Relaxed structures: MnFePtNi

Biaxial strain was applied to MnFePtNi in the (100) plane. Positive strain is tensile. Indices refer to the conventional cell of the ordered crystal (Pmmm). On the tetragonal axes of the simpler crystal in which Mn and Fe aren't told apart, (100) is of the type {100}. The atoms and the rest of the lattice relaxed, so that the only stress is the imposed one.

MnFePtNi (Pmmm), spin-polarized, not the ground state, relaxed in PBEsol (VASP):
{"group": "Pmmm", "cell": {"a": 3.626, "b": 3.628, "c": 3.673}, "sites": [["Fe", "1a", 0, 0, 0], ["Mn", "1f", 0.5, 0.5, 0], ["Ni", "1d", 0.5, 0, 0.5], ["Pt", "1g", 0, 0.5, 0.5]]}

MnFePtNi (Pmmm), -1% biaxial strain in the (100) plane, spin-polarized, not the ground state, relaxed in PBEsol (VASP):
{"group": "Pmmm", "cell": {"a": 3.592, "b": 3.636, "c": 3.666}, "sites": [["Fe", "1a", 0, 0, 0], ["Mn", "1d", 0.5, 0, 0.5], ["Ni", "1g", 0, 0.5, 0.5], ["Pt", "1f", 0.5, 0.5, 0]]}

MnFePtNi (Pmmm), +1% biaxial strain in the (100) plane, spin-polarized, not the ground state, relaxed in PBEsol (VASP):
{"group": "Pmmm", "cell": {"a": 3.586, "b": 3.665, "c": 3.709}, "sites": [["Fe", "1a", 0, 0, 0], ["Mn", "1f", 0.5, 0.5, 0], ["Ni", "1d", 0.5, 0, 0.5], ["Pt", "1g", 0, 0.5, 0.5]]}

MnFePtNi (Pmmm), +2% biaxial strain in the (100) plane, spin-polarized, not the ground state, relaxed in PBEsol (VASP):
{"group": "Pmmm", "cell": {"a": 3.545, "b": 3.701, "c": 3.746}, "sites": [["Fe", "1a", 0, 0, 0], ["Mn", "1f", 0.5, 0.5, 0], ["Ni", "1d", 0.5, 0, 0.5], ["Pt", "1g", 0, 0.5, 0.5]]}

MnFePtNi (Pmmm), +2% biaxial strain in the (100) plane, other dimensions held, spin-polarized, not the ground state, relaxed in PBEsol (VASP):
{"group": "Pmmm", "cell": {"a": 3.626, "b": 3.701, "c": 3.746}, "sites": [["Fe", "1a", 0, 0, 0], ["Mn", "1f", 0.5, 0.5, 0], ["Ni", "1d", 0.5, 0, 0.5], ["Pt", "1g", 0, 0.5, 0.5]]}
